Relaxed structures: ScCd4

A uniaxial stress strained ScCd4 along [001]. Positive strain is tensile. The atoms and the rest of the lattice relaxed, so that the only stress is the imposed one.

ScCd4 (I4/m), -1% uniaxial strain along [001], relaxed in PBEsol (GPAW):
{"group": "I4/m", "cell": {"a": 6.736, "c": 4.513}, "sites": [["Cd", "8h", 0.0796, 0.299, 0.5], ["Sc", "2a", 0, 0, 0]]}

ScCd4 (I4/m), -2% uniaxial strain along [001], relaxed in PBEsol (GPAW):
{"group": "I4/m", "cell": {"a": 6.76, "c": 4.468}, "sites": [["Cd", "8h", 0.0807, 0.2991, 0.5], ["Sc", "2a", 0, 0, 0]]}

ScCd4 (I4/m), -3% uniaxial strain along [001], relaxed in PBEsol (GPAW):
{"group": "I4/m", "cell": {"a": 6.787, "c": 4.422}, "sites": [["Cd", "8h", 0.0819, 0.2992, 0.5], ["Sc", "2a", 0, 0, 0]]}

ScCd4 (I4/m), -3% uniaxial strain along [001], other dimensions held, relaxed in PBEsol (GPAW):
{"group": "I4/m", "cell": {"a": 6.713, "c": 4.422}, "sites": [["Cd", "8h", 0.0816, 0.2991, 0.5], ["Sc", "2a", 0, 0, 0]]}
